PbSrSn2O6 (P4/mmm)

PbSrSn2O6 was built from BaSrTi2O6 (P4/mmm; itself made from BaTiO3 by substitution) by replacing Ti by Sn, then replacing Ba by Pb.

Structure relaxed by PBE in the program VASP. Also run on that structure: the hybrid B3LYP (VASP) and r2SCAN (VASP). Relaxed separately: the machine-learned potential MACE-MPA-0.

Computing times, on virtual CPUs of a shared server
Method | k-points | One run
PBE (VASP) | 6×6×3 | 2.6 min on 1 CPU
r2SCAN (VASP) | 6×6×3 | 5.4 min on 1 CPU
B3LYP (VASP) | 3×3×2 | 7.4 min on 1 CPU
MACE-MPA-0 | n/a | under 1 s on 1 CPU
One run is the wall time to compute the 10-atom cell from scratch, at fixed geometry with those k-points, plus any analysis of its bands, orbitals and charges, which differs between methods.

A machine-learned potential finds that this structure, once disturbed, distorts and gains at least 45 meV per atom. The B3LYP k-mesh misses a band edge, which was reached by a step of 0.15 eV along the PBE bands. Spin-orbit coupling is left out of the properties listed below, though the crystal holds Pb.

The crystal is tetragonal (P4/mmm). Its primitive cell in fractional coordinates:
a, b, c = 4.119, 4.119, 8.239 Å; α, β, γ = 90°, 90°, 90°
O 0.5 0 0.7452
O 0 0.5 0.7452
O 0 0 0
O 0.5 0 0.2548
O 0 0.5 0.2548
O 0 0 0.5
Sn 0 0 0.7495
Sn 0 0 0.2505
Sr 0.5 0.5 0.5
Pb 0.5 0.5 0

Sn has 6 O at 2.06 Å.

Property | Method and value
Band gap (eV) | PBE gives 1.01, B3LYP gives 2.89, r2SCAN gives 1.76
Formation energy (eV/atom) | PBE gives −1.763, MACE-MPA-0 gives −1.924
Volume per atom (Å³) | PBE gives 13.98, MACE-MPA-0 gives 13.89
Bulk modulus (GPa) | MACE-MPA-0 gives 141
Harmonic-mean electron mass (m_e) | PBE gives 0.213

In PBE the gap is indirect; the valence edge is mainly O p; the conduction edge is mainly Sn s and O s.

At 0 K, MACE-MPA-0 finds it unstable, with imaginary vibration at the zone centre (down to 96i cm⁻¹).